Relaxed structures from a DFT study of La on Si's site in HfSiO4 (I41/amd)

They can include metastable forms and reference structures, such as a clean host or a free molecule. Learned potentials proposed many of the starting structures, and made any amorphous part.

A periodic cell (Hf42LaO168Si41, charge -1), relaxed in r2SCAN:
252
Lattice="-13.1625 0 5.9708 -6.5812 -13.1625 0 3.2906 3.2906 14.927" pbc="T T T"
O -4.473 -8.104 0.288
Si -3.289 -4.935 0.736
O -6.434 -12.827 0.845
O -6.231 -10.125 0.751
O -9.835 -12.716 1.826
O -3.277 -6.143 1.822
O -3.288 -3.713 1.814
La -7.19 -11.342 2.228
Si -6.58 -4.926 2.225
Hf -3.287 -1.659 2.242
O -7.784 -8.408 2.629
O -5.359 -8.209 2.64
O -5.374 -1.642 2.633
O -1.224 -1.511 2.664
O -12.096 -11.519 3.321
O -7.798 -4.93 3.304
O -5.364 -4.926 3.303
O -5.407 -11.534 3.546
Hf -10.105 -11.538 3.745
Si -6.57 -8.248 3.72
Hf -9.871 -4.935 3.725
Hf -3.288 -4.943 3.719
Si -6.582 -1.636 3.725
O -8.218 -11.613 4.124
O -9.967 -9.44 4.139
O -9.833 -7.022 4.135
O -3.293 -7.004 4.136
O -9.856 -2.872 4.122
O -3.267 -2.869 4.143
O -3.442 -0.46 4.131
O -13.158 -9.458 4.808
O -6.575 -9.437 4.841
O -13.161 -7.021 4.799
O -6.62 -7.006 4.768
O -6.581 -2.857 4.796
O -6.581 -0.419 4.809
O 0.039 -0.459 4.88
Si -9.887 -8.238 5.225
Hf -13.166 -4.945 5.223
Hf -6.589 -4.938 5.203
Si -9.857 -1.652 5.198
Si -3.319 -1.649 5.225
Hf -13.206 -11.518 5.264
Hf -6.558 -11.536 5.404
O -17.601 -11.565 5.524
O -11.089 -4.946 5.625
O -8.663 -4.931 5.622
O -4.516 -4.934 5.621
O -2.08 -4.933 5.621
O -15.218 -11.513 5.671
O -10.975 -11.518 5.655
O -8.675 -8.275 6.311
O -15.219 -8.243 6.28
O -11.102 -8.199 6.305
O -4.512 -8.198 6.298
O -11.069 -1.69 6.27
O -4.526 -1.678 6.313
O -8.647 -1.628 6.283
O -2.097 -1.588 6.301
O -8.358 -11.466 6.431
Hf -13.14 -1.613 6.623
Si -16.482 -11.52 6.709
Hf -13.166 -8.226 6.719
Hf -6.586 -8.241 6.71
Si -9.876 -4.933 6.708
Si -3.297 -4.928 6.696
Hf -6.591 -1.649 6.719
Si -9.858 -11.5 6.864
O -13.146 -10.308 7.135
O -13.172 -6.159 7.121
O -6.607 -6.156 7.097
O -13.174 -3.728 7.117
O -6.608 -3.723 7.107
O -6.569 0.437 7.135
O -6.369 -10.246 7.231
O 0.188 0.384 7.237
O -16.527 -10.289 7.763
O -9.874 -6.148 7.787
O -3.291 -6.143 7.772
O -9.874 -3.715 7.785
O -3.294 -3.71 7.773
O -9.932 0.428 7.785
O -10.085 -10.274 7.91
O -3.48 0.424 7.901
Si -13.198 -11.516 8.234
Si -6.59 -11.507 8.235
Hf -16.473 -8.234 8.19
Hf -9.895 -8.226 8.226
Hf -3.31 -8.222 8.194
Si -13.168 -4.934 8.195
Si -6.601 -4.943 8.18
Hf -9.897 -1.629 8.198
Hf -3.309 -1.622 8.22
O -14.396 -8.234 8.612
O -11.967 -8.198 8.629
O -7.811 -8.238 8.615
O -5.368 -8.166 8.63
O -5.388 -1.663 8.625
O -11.952 -1.642 8.611
O -7.816 -1.637 8.61
O -1.222 -1.625 8.61
O -5.38 -4.938 9.245
O -14.431 -11.512 9.278
O -12.006 -11.517 9.344
O -14.383 -4.94 9.276
O -11.951 -4.942 9.277
O -7.809 -4.939 9.271
O 1.196 1.65 9.343
O -1.244 1.658 9.296
Hf -3.298 -4.912 9.649
Hf -16.592 -11.52 9.743
Hf -9.924 -11.505 9.748
Si -13.187 -8.218 9.699
Si -6.594 -8.217 9.691
Hf -9.882 -4.924 9.687
Si -13.157 -1.617 9.702
Si -6.607 -1.642 9.697
Si -0.006 -1.644 9.691
O -16.47 -9.435 10.108
O -9.88 -6.994 10.114
O -3.307 -6.987 10.089
O -9.876 -2.865 10.109
O -3.291 -2.836 10.085
O -9.881 -0.438 10.118
O -3.292 -0.415 10.147
O -9.877 -9.424 10.152
O -13.187 -2.868 10.747
O -13.177 -9.428 10.784
O -6.596 -9.429 10.777
O -13.188 -7.001 10.775
O -6.607 -7.001 10.772
O -6.615 -2.861 10.772
O -6.599 -0.434 10.783
O -0.012 -0.432 10.778
Hf -13.197 -11.515 11.182
Si -16.465 -8.222 11.182
Si -9.877 -8.2 11.204
Si -3.321 -8.213 11.152
Hf -13.169 -4.924 11.177
Hf -6.594 -4.926 11.166
Si -9.876 -1.652 11.194
Si -3.293 -1.643 11.195
Hf -0.005 1.646 11.183
O -2.078 -4.862 11.534
O -4.528 -4.833 11.513
O -15.212 -11.517 11.632
O -11.095 -4.928 11.601
O -8.662 -4.932 11.597
O -4.521 1.655 11.625
O -2.081 1.659 11.621
O -17.624 -11.525 11.691
O -4.532 -8.225 12.23
O -15.249 -8.226 12.263
O -11.098 -8.201 12.279
O -8.661 -8.2 12.281
O -11.079 -1.678 12.287
O -8.658 -1.647 12.274
O -4.514 -1.647 12.267
O -2.077 -1.645 12.274
Si -3.313 -4.868 12.583
Hf -13.183 -8.223 12.676
Hf -6.578 -8.218 12.658
Si -9.876 -4.933 12.676
Hf -13.158 -1.636 12.688
Hf -6.589 -1.642 12.68
Hf -0.001 -1.637 12.673
Si -9.822 1.643 12.724
Si -3.297 1.657 12.692
O -13.157 -10.292 13.101
O -6.571 -10.283 13.1
O -6.579 -6.152 13.082
O -13.159 -6.149 13.085
O -13.167 -3.716 13.076
O -6.587 -3.72 13.091
O -6.576 0.424 13.1
O -0.009 0.437 13.095
O -3.363 -6.125 13.55
O -3.294 -3.682 13.704
O -16.42 -10.298 13.792
O -9.878 -10.288 13.767
O -9.878 -6.15 13.757
O -9.861 -3.727 13.766
O -9.835 0.424 13.799
O -3.29 0.439 13.768
Hf -3.208 -8.224 14.075
Hf -9.908 -8.219 14.165
Si -13.161 -4.929 14.157
Si -6.58 -4.94 14.166
Hf -9.876 -1.652 14.181
Hf -3.292 -1.626 14.174
Si -6.577 1.647 14.169
Si 0.002 1.655 14.171
O -14.4 -8.212 14.573
O -11.968 -8.22 14.583
O -7.823 -8.225 14.588
O -5.34 -8.193 14.633
O -11.937 -1.697 14.608
O -7.796 -1.666 14.59
O -5.363 -1.645 14.584
O -1.217 -1.638 14.587
O -14.38 -4.926 15.224
O -11.948 -4.926 15.243
O -5.365 -4.939 15.244
O -7.788 1.643 15.248
O -7.792 -4.964 15.256
O -5.36 1.642 15.251
O 1.214 1.641 15.25
O -1.215 1.672 15.255
Hf -3.253 -4.912 15.524
Si -6.614 -8.229 15.64
Si -13.191 -8.22 15.655
Hf -9.877 -4.935 15.66
Si -6.577 -1.655 15.662
Hf -9.883 1.632 15.665
Hf -3.293 1.649 15.67
O -16.475 -9.442 16.07
O -9.923 -9.438 16.078
O -9.92 -7.011 16.073
O -9.861 -2.883 16.086
O -3.3 -2.839 16.068
O -9.874 -0.457 16.075
O -3.29 -0.411 16.082
O -13.185 -9.444 16.724
O -13.184 -6.999 16.725
O -13.18 -2.857 16.74
O -6.566 -2.875 16.743
O -6.576 -0.442 16.742
O -6.548 -7.036 16.764
Si -9.99 -8.223 17.146
Hf -13.168 -4.926 17.137
Hf -6.582 1.64 17.139
Hf -6.582 -4.928 17.166
Si -9.87 -1.663 17.16
O -11.097 1.574 17.543
O -8.652 1.577 17.521
O -11.086 -4.952 17.567
O -8.657 -4.95 17.566
O -4.506 1.655 17.57
O -15.242 -8.216 18.171
O -11.175 -8.221 18.239
O -11.088 -1.659 18.235
O -8.649 -1.669 18.233
Hf -13.191 -8.229 18.634
Si -9.869 1.586 18.594
Si -9.873 -4.95 18.651
O -13.18 -6.138 19.048
O -13.124 -3.708 19.033
O -6.577 2.845 19.032
O -9.869 2.843 19.573
O -9.862 0.397 19.702
Si -13.136 -4.915 20.12
O -11.949 -1.647 20.551

A periodic cell (Hf42LaO168Si41, charge +1), relaxed in r2SCAN:
252
Lattice="-13.1625 0 5.9708 -6.5812 -13.1625 0 3.2906 3.2906 14.927" pbc="T T T"
O -4.504 -8.229 0.336
Si -3.286 -4.926 0.741
O -6.717 -12.813 0.908
O -6.742 -10.211 0.892
O -9.838 -12.732 1.823
O -3.295 -6.15 1.82
O -3.29 -3.72 1.83
Si -6.578 -4.944 2.234
Hf -3.275 -1.636 2.237
La -5.912 -11.492 2.353
O -7.801 -8.227 2.644
O -5.361 -8.425 2.676
O -5.356 -1.644 2.653
O -1.214 -1.64 2.651
O -11.953 -11.513 3.309
O -7.793 -4.944 3.318
O -5.362 -4.942 3.315
O -7.788 -11.523 3.564
Hf -9.825 -11.515 3.733
Si -6.601 -8.265 3.735
Hf -9.87 -4.941 3.725
Hf -3.292 -4.923 3.729
Si -6.573 -1.649 3.73
O -9.869 -7.01 4.142
O -3.315 -7.03 4.124
O -9.862 -2.859 4.141
O -3.283 -2.86 4.145
O -9.878 -9.445 4.154
O -3.293 -0.425 4.155
O -13.176 -9.44 4.804
O -13.164 -7.014 4.808
O -6.557 -7.028 4.791
O -6.576 -2.866 4.807
O -6.587 -0.434 4.807
O -6.628 -9.465 4.852
O -0.03 -0.409 4.855
Hf -13.16 -11.516 5.176
Si -9.872 -8.224 5.224
Hf -13.158 -4.942 5.222
Hf -6.582 -4.943 5.207
Si -9.87 -1.64 5.217
Si -3.286 -1.645 5.227
Hf -6.867 -11.523 5.431
O -15.215 -11.519 5.628
O -11.086 -4.941 5.63
O -8.653 -4.939 5.636
O -4.507 -4.936 5.624
O -2.074 -4.938 5.624
O -17.697 -11.511 5.676
O -11.159 -11.515 5.655
O -8.801 -11.514 5.747
O -15.246 -8.251 6.306
O -4.5 -8.285 6.277
O -11.088 -8.219 6.305
O -8.66 -8.22 6.312
O -4.504 -1.65 6.304
O -11.078 -1.645 6.308
O -8.657 -1.621 6.307
O -2.073 -1.648 6.312
Hf -13.184 -1.627 6.638
Si -16.426 -11.517 6.662
Hf -13.154 -8.219 6.706
Hf -6.584 -8.215 6.716
Si -9.873 -4.941 6.709
Si -3.292 -4.935 6.702
Hf -6.57 -1.653 6.707
Si -10.013 -11.515 6.793
O -13.105 -10.291 7.125
O -13.166 -6.157 7.128
O -6.583 -6.152 7.11
O -13.144 -3.718 7.132
O -6.59 -3.719 7.116
O -6.522 0.422 7.125
O -6.683 -10.291 7.209
O -0.127 0.411 7.22
O -16.482 -10.338 7.814
O -9.926 -10.289 7.84
O -3.299 -6.157 7.772
O -9.877 -6.145 7.8
O -9.88 -3.718 7.789
O -3.293 -3.723 7.784
O -3.345 0.422 7.84
O -9.905 0.468 7.815
Si -12.982 -11.515 8.165
Hf -16.449 -8.186 8.2
Hf -9.872 -8.216 8.219
Hf -3.286 -8.211 8.198
Si -13.163 -4.933 8.201
Si -6.59 -4.935 8.193
Hf -9.865 -1.681 8.2
Hf -3.287 -1.65 8.219
Si -0.016 1.644 8.271
O -14.377 -8.242 8.61
O -11.944 -8.219 8.624
O -7.8 -8.203 8.624
O -5.365 -8.23 8.607
O -1.214 -1.677 8.629
O -7.795 -1.624 8.611
O -5.363 -1.648 8.62
O -11.938 -1.463 8.647
O -14.173 -11.517 9.274
O -11.841 -11.513 9.308
O -14.38 -4.942 9.283
O -11.949 -4.937 9.286
O -7.807 -4.928 9.273
O -5.372 -4.938 9.263
O 1.247 1.642 9.271
O -1.204 1.65 9.359
Hf -16.061 -11.517 9.612
Si -13.162 -8.231 9.696
Si -6.579 -8.225 9.697
Hf -9.877 -4.938 9.703
Hf -3.294 -4.923 9.672
Si -13.175 -1.608 9.709
Si -6.578 -1.634 9.696
Si 0.008 -1.649 9.699
Hf -3.233 1.649 9.751
O -16.329 -9.47 10.107
O -9.853 -9.437 10.136
O -9.877 -7.002 10.118
O -3.288 -7.006 10.09
O -3.294 -2.85 10.1
O -9.893 -2.835 10.096
O -9.758 -0.396 10.112
O -3.268 -0.423 10.135
O -18.011 -11.497 10.483
O -13.152 -9.456 10.775
O -6.578 -9.447 10.771
O -13.172 -7.016 10.775
O -6.583 -7.003 10.767
O -13.141 -2.848 10.762
O -6.592 -2.849 10.772
O -6.567 -0.408 10.772
O 0.01 -0.43 10.775
Si -16.433 -8.245 11.18
Si -9.871 -8.215 11.201
Si -3.29 -8.224 11.169
Hf -13.162 -4.933 11.175
Hf -6.585 -4.932 11.173
Si -9.85 -1.623 11.186
Si -3.281 -1.647 11.198
Hf -6.463 1.647 11.229
Hf 0.024 1.642 11.217
O -2.07 -4.883 11.549
O -15.251 -11.515 11.57
O -11.092 -4.932 11.596
O -8.665 -4.925 11.591
O -4.513 -4.883 11.552
O -4.463 1.648 11.637
O -2.046 1.645 11.645
O -17.842 -11.613 11.932
O -4.525 -8.224 12.224
O -15.228 -8.213 12.27
O -11.094 -8.224 12.271
O -8.66 -8.214 12.283
O -2.065 -1.653 12.275
O -11.077 -1.599 12.256
O -8.644 -1.65 12.274
O -4.504 -1.638 12.27
Si -3.29 -4.893 12.619
Hf -13.157 -8.213 12.685
Hf -6.595 -8.222 12.674
Si -9.877 -4.936 12.677
Hf -13.159 -1.66 12.693
Hf -6.571 -1.656 12.684
Hf 0.008 -1.654 12.683
Si -9.767 1.637 12.743
Si -3.25 1.648 12.724
O -13.147 -10.307 13.09
O -6.576 -10.312 13.091
O -13.155 -6.15 13.082
O -6.595 -6.141 13.074
O -13.155 -3.721 13.079
O -6.6 -3.715 13.078
O -6.566 0.437 13.09
O 0.002 0.421 13.095
O -3.286 -6.132 13.632
O -3.292 -3.699 13.728
O -16.396 -10.295 13.763
O -9.86 -10.294 13.782
O -9.879 -6.15 13.756
O -9.879 -3.718 13.753
O -9.803 0.418 13.78
O -3.274 0.426 13.784
Hf -3.371 -8.225 14.122
Hf -9.87 -8.221 14.184
Si -13.158 -4.936 14.163
Si -6.606 -4.93 14.159
Hf -9.86 -1.67 14.18
Hf -3.28 -1.644 14.186
Si -6.559 1.646 14.182
Si -0.007 1.637 14.175
O -5.425 -8.229 14.516
O -14.378 -8.226 14.579
O -11.948 -8.227 14.582
O -7.818 -8.224 14.613
O -7.788 -1.65 14.588
O -11.942 -1.645 14.58
O -5.359 -1.649 14.587
O -1.209 -1.642 14.59
O -14.379 -4.937 15.23
O -11.947 -4.934 15.247
O -7.814 -4.942 15.247
O -5.391 -4.892 15.231
O -7.78 1.645 15.247
O 1.206 1.606 15.246
O -5.348 1.645 15.259
O -1.218 1.651 15.259
Hf -3.326 -4.948 15.574
Si -13.164 -8.228 15.659
Si -6.574 -8.226 15.668
Hf -9.876 -4.945 15.668
Si -6.572 -1.651 15.67
Hf -9.847 1.632 15.687
Hf -3.278 1.647 15.688
O -16.448 -9.447 16.068
O -9.881 -9.444 16.085
O -9.885 -7.01 16.076
O -9.869 -2.872 16.076
O -3.271 -2.867 16.086
O -9.867 -0.45 16.073
O -3.289 -0.429 16.092
O -13.164 -9.445 16.74
O -13.168 -7.012 16.739
O -6.546 -7.01 16.748
O -13.145 -2.864 16.749
O -6.568 -0.432 16.747
O -6.581 -2.863 16.752
Hf -13.161 -4.931 17.146
Si -9.875 -8.225 17.157
Hf -6.575 -4.941 17.159
Si -9.868 -1.659 17.161
Hf -6.562 1.636 17.158
O -11.071 1.594 17.54
O -8.637 1.591 17.536
O -11.09 -4.936 17.569
O -8.655 -4.941 17.573
O -4.499 1.642 17.578
O -15.235 -8.226 18.215
O -11.102 -8.224 18.227
O -11.084 -1.658 18.241
O -8.65 -1.656 18.237
Hf -13.182 -8.227 18.618
Si -9.874 -4.936 18.648
Si -9.852 1.602 18.612
O -13.176 -6.163 19.063
O -13.162 -3.728 19.066
O -6.589 2.87 19.065
O -9.858 2.843 19.619
O -9.861 0.405 19.711
Si -13.168 -4.945 20.142
O -11.94 -1.649 20.564

A periodic cell (Hf42LaO168Si41, charge +3, atomic moments summing to 1.8 μB), relaxed in r2SCAN:
252
Lattice="-13.1625 0 5.9708 -6.5812 -13.1625 0 3.2906 3.2906 14.927" pbc="T T T"
O -4.55 -8.277 0.329
Si -3.298 -4.932 0.739
O -10.011 -12.737 1.819
O -3.305 -6.16 1.813
O -3.301 -3.729 1.832
O -7.427 -12.471 1.998
Si -6.586 -4.881 2.241
Hf -3.324 -1.659 2.242
La -5.751 -10.67 2.277
O -7.808 -8.183 2.606
O -5.392 -8.244 2.613
O -1.215 -1.73 2.664
O -5.38 -1.636 2.66
O -7.812 -11.842 3.116
O -11.992 -11.504 3.335
O -7.796 -4.93 3.323
O -5.371 -4.942 3.316
Hf -9.982 -11.539 3.696
Si -6.627 -8.201 3.715
Hf -9.876 -4.936 3.74
Hf -3.297 -4.938 3.738
Si -6.595 -1.635 3.74
O -9.852 -9.465 4.111
O -9.869 -7.026 4.136
O -3.306 -7.048 4.126
O -3.305 -2.87 4.142
O -3.292 -0.44 4.132
O -9.884 -2.846 4.162
O -6.554 -9.62 4.552
O -13.181 -9.463 4.81
O -6.584 -7.064 4.843
O -13.166 -7.039 4.812
O -6.586 -2.858 4.811
O -6.593 -0.418 4.819
O -0.073 -0.474 4.876
Hf -13.181 -11.525 5.245
Si -9.852 -8.252 5.205
Hf -13.165 -4.982 5.205
Hf -6.589 -4.924 5.218
Si -3.288 -1.653 5.224
Si -9.893 -1.633 5.245
Hf -6.478 -11.609 5.393
O -8.611 -11.524 5.531
O -15.336 -11.516 5.604
O -11.073 -11.521 5.62
O -11.097 -4.947 5.64
O -8.66 -4.943 5.632
O -4.515 -4.946 5.623
O -2.081 -4.941 5.618
O -17.922 -11.541 5.984
O -15.265 -8.258 6.31
O -11.071 -8.259 6.285
O -8.618 -8.267 6.269
O -4.534 -8.265 6.299
O -2.069 -1.671 6.301
O -11.106 -1.644 6.341
O -8.668 -1.645 6.317
O -4.509 -1.635 6.295
Si -16.46 -11.58 6.749
Si -9.809 -11.518 6.662
Hf -13.148 -8.253 6.697
Si -9.875 -4.952 6.714
Si -3.295 -4.936 6.699
Hf -6.58 -1.649 6.719
Hf -6.576 -8.193 6.774
Hf -13.174 -1.821 6.764
O -13.169 -10.32 7.122
O -6.552 -10.301 7.134
O -13.171 -6.201 7.121
O -6.593 -6.148 7.127
O -13.157 -3.788 7.133
O -6.592 -3.72 7.11
O -6.587 0.432 7.123
O 0.044 0.428 7.19
O -9.803 -10.306 7.75
O -3.217 0.434 7.747
O -16.486 -10.34 7.843
O -9.863 -6.176 7.78
O -3.298 -6.154 7.771
O -9.887 -3.735 7.796
O -3.296 -3.713 7.773
O -9.805 0.403 7.854
Si -13.099 -11.527 8.21
Hf -16.396 -8.18 8.205
Hf -9.865 -8.242 8.194
Hf -3.275 -8.216 8.208
Si -13.168 -5.012 8.22
Si -6.594 -4.925 8.201
Hf -9.848 -1.677 8.231
Hf -3.28 -1.63 8.195
Si -6.525 -11.495 8.258
O -14.373 -8.26 8.622
O -11.942 -8.259 8.602
O -7.783 -8.222 8.616
O -5.359 -8.214 8.633
O -7.785 -1.654 8.619
O -11.972 -1.589 8.619
O -5.358 -1.62 8.61
O -1.199 -1.647 8.623
O -14.292 -11.521 9.318
O -11.874 -11.52 9.266
O -14.392 -4.975 9.278
O -11.949 -4.979 9.282
O -7.809 -4.925 9.279
O -5.373 -4.926 9.261
O -1.169 1.667 9.306
O 1.27 1.677 9.329
Hf -3.297 -4.895 9.649
O -18.319 -12.015 9.687
Hf -9.811 -11.509 9.674
Si -13.145 -8.254 9.697
Si -6.577 -8.216 9.714
Hf -9.877 -4.962 9.702
Si -13.168 -1.666 9.731
Si -6.566 -1.631 9.7
Si 0.013 -1.635 9.713
Hf -16.239 -11.607 9.885
O -16.5 -9.494 10.118
O -9.862 -9.445 10.09
O -9.881 -7.022 10.097
O -3.262 -6.967 10.1
O -9.896 -2.887 10.119
O -3.292 -2.821 10.087
O -3.272 -0.397 10.089
O -9.761 -0.479 10.172
O -13.147 -9.466 10.78
O -6.581 -9.43 10.793
O -13.164 -7.034 10.767
O -6.596 -6.995 10.778
O -13.129 -2.896 10.78
O -6.578 -2.847 10.772
O -6.569 -0.415 10.784
O 0.026 -0.416 10.79
Si -16.478 -8.261 11.192
Si -9.886 -8.233 11.177
Si -3.272 -8.181 11.163
Hf -13.161 -4.965 11.193
Hf -6.595 -4.917 11.169
Si -9.853 -1.703 11.234
Si -3.284 -1.607 11.174
Hf -6.48 1.641 11.23
Hf 0.031 1.653 11.228
O -4.523 -4.844 11.538
O -2.069 -4.827 11.532
O -11.095 -4.948 11.601
O -8.666 -4.94 11.601
O -4.457 1.667 11.603
O -2.036 1.665 11.607
O -15.153 -11.537 11.687
O 2.094 1.724 11.69
O -17.588 -11.494 11.786
O -4.514 -8.181 12.224
O -15.252 -8.252 12.259
O -11.098 -8.236 12.259
O -8.672 -8.222 12.258
O -8.644 -1.687 12.311
O -11.085 -1.642 12.289
O -4.5 -1.595 12.258
O -2.07 -1.601 12.258
Si -3.293 -4.816 12.575
Hf -13.167 -8.238 12.677
Hf -6.632 -8.224 12.665
Si -9.881 -4.935 12.682
Hf -13.158 -1.696 12.722
Hf -6.575 -1.639 12.692
Hf -0.001 -1.648 12.691
Si -3.246 1.687 12.683
Si -9.768 1.644 12.807
O -13.135 -10.303 13.121
O -6.595 -10.298 13.114
O -13.162 -6.168 13.084
O -6.572 -6.148 13.093
O -13.157 -3.74 13.091
O -6.622 -3.707 13.069
O -6.545 0.432 13.124
O 0.026 0.428 13.118
O -3.266 -6.056 13.594
O -3.306 -3.629 13.698
O -16.354 -10.29 13.848
O -9.848 -10.27 13.767
O -9.884 -6.149 13.761
O -9.881 -3.722 13.769
O -3.271 0.476 13.765
O -9.786 0.419 13.852
Hf -3.389 -8.087 14.004
Si -6.633 -4.915 14.148
Hf -9.886 -8.207 14.167
Si -13.162 -4.956 14.168
Hf -9.856 -1.65 14.212
Hf -3.291 -1.547 14.153
Si -6.561 1.647 14.208
Si 0.008 1.647 14.194
O -5.397 -8.32 14.55
O -14.376 -8.219 14.58
O -11.945 -8.223 14.582
O -7.817 -8.189 14.573
O -11.933 -1.652 14.607
O -7.787 -1.641 14.612
O -5.354 -1.635 14.598
O -1.222 -1.635 14.587
O -14.381 -4.939 15.233
O -5.409 -4.826 15.209
O -11.954 -4.94 15.256
O -7.821 -4.946 15.255
O -7.767 1.644 15.31
O -1.212 1.634 15.268
O 1.221 1.65 15.292
O -5.346 1.654 15.282
Hf -3.376 -4.736 15.501
Si -13.161 -8.222 15.653
Si -6.607 -8.244 15.653
O -3.76 -6.826 15.697
Hf -9.891 -4.932 15.664
Si -6.57 -1.635 15.683
Hf -3.29 1.685 15.677
Hf -9.834 1.662 15.754
O -16.427 -9.412 16.098
O -9.879 -9.426 16.088
O -9.885 -6.997 16.087
O -9.868 -2.86 16.097
O -3.291 -2.788 16.063
O -9.869 -0.411 16.143
O -3.294 -0.376 16.094
O -13.163 -7.009 16.739
O -6.546 -7.027 16.737
O -13.156 -9.428 16.753
O -13.153 -2.851 16.763
O -6.585 -2.852 16.765
O -6.574 -0.424 16.774
Hf -13.17 -4.917 17.142
Hf -6.605 -4.923 17.147
Si -9.897 -8.211 17.154
Si -9.873 -1.649 17.184
Hf -6.58 1.644 17.191
O -8.662 -4.953 17.581
O -11.105 -4.945 17.581
O -4.524 1.676 17.6
O -8.652 1.72 17.662
O -11.102 -8.221 18.245
O -15.24 -8.201 18.261
O -11.084 -1.664 18.269
O -8.659 -1.66 18.267
Hf -13.134 -8.225 18.584
Si -9.885 -4.957 18.651
Si -9.865 1.723 18.756
O -13.218 -6.187 19.072
O -13.182 -3.737 19.081
O -6.621 2.901 19.115
O -9.868 0.445 19.781
O -9.886 2.91 19.918
Si -13.194 -4.965 20.146
O -11.942 -1.652 20.574
